Relaxed structures: BaCuF4

In BaCuF4, every Cu atom was replaced by Fe, Co or Ni. Each began in the structure of BaCuF4, and the atoms and the lattice relaxed within its symmetry.

BaFeF4 (Cmc21), spin-polarized, relaxed in PBEsol (Quantum ESPRESSO):
{"group": "Cmc2_1", "cell": {"a": 4.241, "b": 14.822, "c": 5.717}, "sites": [["Ba", "4a", 0, 0.1505, 0.9856], ["F", "4a", 0, 0.0826, 0.53], ["F", "4a", 0, 0.3007, 0.2289], ["F", "4a", 0, 0.3285, 0.7538], ["F", "4a", 0, 0.4677, 0.3684], ["Fe", "4a", 0, 0.413, 0.0264]]}

BaNiF4 (Cmc21), spin-polarized, relaxed in PBEsol (Quantum ESPRESSO):
{"group": "Cmc2_1", "cell": {"a": 4.15, "b": 14.394, "c": 5.786}, "sites": [["Ba", "4a", 0, 0.1442, 0.989], ["F", "4a", 0, 0.0759, 0.5388], ["F", "4a", 0, 0.3011, 0.2262], ["F", "4a", 0, 0.3337, 0.7589], ["F", "4a", 0, 0.4717, 0.3499], ["Ni", "4a", 0, 0.4126, 0.0304]]}
